Relaxed structures: TaNb7

One point defect at a time was put into TaNb7: Ta-on-Nb antisite (site 1 of 3); Nb vacancy (site 3 of 3); Nb-on-Ta antisite. The perfect cell has 32 atoms. Its lattice was held, and the atoms relaxed.

A neutral Ta-on-Nb antisite (site 1 of 3) in TaNb7 (I4/mmm), 32-atom cell, relaxed in r2SCAN:
{"group": "I4/mmm", "cell": {"a": 6.601, "c": 26.47}, "sites": [["Nb", "2b", 0, 0, 0.5], ["Nb", "4d", 0, 0.5, 0.25], ["Nb", "4e", 0, 0, 0.1251], ["Nb", "4e", 0, 0, 0.3738], ["Nb", "8g", 0, 0.5, 0.1243], ["Nb", "16m", 0.2495, 0.2495, 0.4373], ["Nb", "16m", 0.2498, 0.2498, 0.1874], ["Ta", "2a", 0, 0, 0], ["Ta", "4c", 0, 0.5, 0], ["Ta", "4e", 0, 0, 0.2499]]}

A neutral Ta-on-Nb antisite (site 1 of 3) in TaNb7 (I4/mmm), 32-atom cell, relaxed in PBEsol:
{"group": "I4/mmm", "cell": {"a": 6.544, "c": 26.2}, "sites": [["Nb", "2b", 0, 0, 0.5], ["Nb", "4d", 0, 0.5, 0.25], ["Nb", "4e", 0, 0, 0.125], ["Nb", "4e", 0, 0, 0.3741], ["Nb", "8g", 0, 0.5, 0.1246], ["Nb", "16m", 0.2495, 0.2495, 0.4372], ["Nb", "16m", 0.2498, 0.2498, 0.1874], ["Ta", "2a", 0, 0, 0], ["Ta", "4c", 0, 0.5, 0], ["Ta", "4e", 0, 0, 0.2499]]}

A neutral Nb vacancy (site 3 of 3) in TaNb7 (I4/mmm), 32-atom cell, relaxed in r2SCAN:
31
Lattice="-4.6675 4.6675 0 -4.6675 -4.6675 0 0 4.6675 13.2348" pbc="T T T"
Nb -2.334 0 1.625
Nb -4.667 -2.334 1.657
Nb -7.001 0 1.692
Nb -4.667 2.334 1.657
Nb -4.671 0 3.309
Nb -4.664 4.667 3.309
Nb -7.001 2.328 3.354
Nb -2.334 2.339 3.354
Nb -7.001 0 4.947
Nb -2.334 0 4.923
Nb -4.667 -2.334 5.011
Nb -4.667 2.334 5.011
Ta -7.001 2.331 6.641
Ta -2.334 2.336 6.641
Nb -4.642 0 6.665
Nb -4.693 4.667 6.665
Nb -4.667 2.334 8.276
Nb -2.334 4.667 8.275
Nb -4.667 7.001 8.276
Nb -4.667 0 9.927
Nb -2.334 2.31 9.854
Nb -7.001 2.357 9.854
Nb -4.668 4.667 9.927
Nb -4.667 2.334 11.53
Nb -4.667 7.001 11.53
Nb -7.001 4.667 11.596
Nb -2.334 4.667 11.602
Ta -4.673 0 13.209
Nb -7.001 2.33 13.213
Nb -2.334 2.338 13.213
Ta -4.662 4.667 13.209

A neutral Nb vacancy (site 3 of 3) in TaNb7 (I4/mmm), 32-atom cell, relaxed in PBEsol:
31
Lattice="-4.6275 4.6275 0 -4.6275 -4.6275 0 0 4.6275 13.0999" pbc="T T T"
Nb -4.627 -2.314 1.64
Nb -2.314 0 1.617
Nb -4.627 2.314 1.64
Nb -6.941 0 1.667
Nb -4.632 0 3.283
Nb -6.941 2.309 3.314
Nb -2.314 2.318 3.314
Nb -4.623 4.627 3.283
Nb -6.941 0 4.896
Nb -2.314 0 4.881
Nb -4.627 -2.314 4.952
Nb -4.627 2.314 4.952
Nb -4.606 0 6.591
Ta -6.941 2.318 6.577
Ta -2.314 2.309 6.577
Nb -4.649 4.627 6.591
Nb -4.627 2.314 8.192
Nb -2.314 4.627 8.19
Nb -4.627 6.941 8.192
Nb -4.625 0 9.815
Nb -6.941 2.333 9.765
Nb -2.314 2.294 9.765
Nb -4.63 4.627 9.815
Nb -4.627 2.314 11.419
Nb -4.627 6.941 11.419
Nb -6.941 4.627 11.472
Nb -2.314 4.627 11.482
Ta -4.632 0 13.076
Nb -6.941 2.31 13.076
Nb -2.314 2.317 13.076
Ta -4.623 4.627 13.076

A neutral Nb-on-Ta antisite in TaNb7 (I4/mmm), 32-atom cell, relaxed in r2SCAN:
{"group": "I4/mmm", "cell": {"a": 6.601, "c": 26.47}, "sites": [["Nb", "2a", 0, 0, 0], ["Nb", "4c", 0, 0.5, 0], ["Nb", "4e", 0, 0, 0.125], ["Nb", "4e", 0, 0, 0.2502], ["Nb", "4e", 0, 0, 0.3763], ["Nb", "8g", 0, 0.5, 0.1257], ["Nb", "16m", 0.2495, 0.2495, 0.0625], ["Nb", "16m", 0.2498, 0.2498, 0.3127], ["Ta", "2b", 0, 0, 0.5], ["Ta", "4d", 0, 0.5, 0.25]]}

A neutral Nb-on-Ta antisite in TaNb7 (I4/mmm), 32-atom cell, relaxed in PBEsol:
{"group": "I4/mmm", "cell": {"a": 6.544, "c": 26.2}, "sites": [["Nb", "2a", 0, 0, 0], ["Nb", "4c", 0, 0.5, 0], ["Nb", "4e", 0, 0, 0.125], ["Nb", "4e", 0, 0, 0.2501], ["Nb", "4e", 0, 0, 0.3759], ["Nb", "8g", 0, 0.5, 0.1254], ["Nb", "16m", 0.2495, 0.2495, 0.0625], ["Nb", "16m", 0.2498, 0.2498, 0.3127], ["Ta", "2b", 0, 0, 0.5], ["Ta", "4d", 0, 0.5, 0.25]]}
